Monoclinic Cd3MgTe2Se2 from first principles

This crystal was derived from Cd3ZnS2Se2 (Pm; itself made from CdS by substitution) by replacing S by Te, then replacing Zn by Mg.

PBEsol: plane-wave DFT (Quantum ESPRESSO), gave the structure
HSE06@PBE: hybrid DFT (GPAW), at the PBEsol geometry
PET-OMAD-S: machine-learned potential, relaxed for itself

Computing times, on virtual CPUs of a shared server
Method | k-points | One run
PBEsol (Quantum ESPRESSO) | 4×6×4 | not given
r2SCAN (GPAW) | 4×6×4 | 5.6 min on 4 CPUs
HSE06@PBE (GPAW) | 2×4×2 | 2.3 min on 2 CPUs
PET-OMAD-S | n/a | under 1 s on 1 CPU
One run is the wall time to compute the 8-atom cell from scratch, at fixed geometry with those k-points, plus any analysis of its bands, orbitals and charges, which differs between methods.

Spin-orbit coupling is left out of the properties listed below, though the crystal holds Te.

data_Cd3MgTe2Se2
_symmetry_space_group_name_H-M 'Pm'
_symmetry_Int_Tables_number 6
_cell_length_a 7.255
_cell_length_b 4.44
_cell_length_c 7.664
_cell_angle_alpha 90
_cell_angle_beta 90
_cell_angle_gamma 90
loop_
_atom_site_label
_atom_site_fract_x
_atom_site_fract_y
_atom_site_fract_z
Te1 0.1255 0.5 0.1729
Te2 0.1264 0 0.6618
Mg1 0.9783 0 0.3315
Se1 0.6222 0.5 0.8332
Se2 0.625 0 0.3324
Cd1 0.5136 0.5 0.1665
Cd2 0.9866 0.5 0.8352
Cd3 0.5144 0 0.6666

At 0 K, PET-OMAD-S finds no imaginary vibration in a supercell of 16 atoms.

Property | Method and value
Band gap (eV) | PBEsol gives 0.41, HSE06@PBE gives 1.23
Formation energy (eV/atom) | PBEsol gives −0.570, PET-OMAD-S gives −0.578
Volume per atom (Å³) | PBEsol gives 30.86, PET-OMAD-S gives 30.78
Bulk modulus (GPa) | PET-OMAD-S gives 43
Harmonic-mean electron mass (m_e) | PBEsol gives 0.074

In PBEsol the gap is direct; the valence edge is mainly Te p. Local-orbital PBEsol in the program CP2K has no result, as its relaxation didn't settle in 14 steps.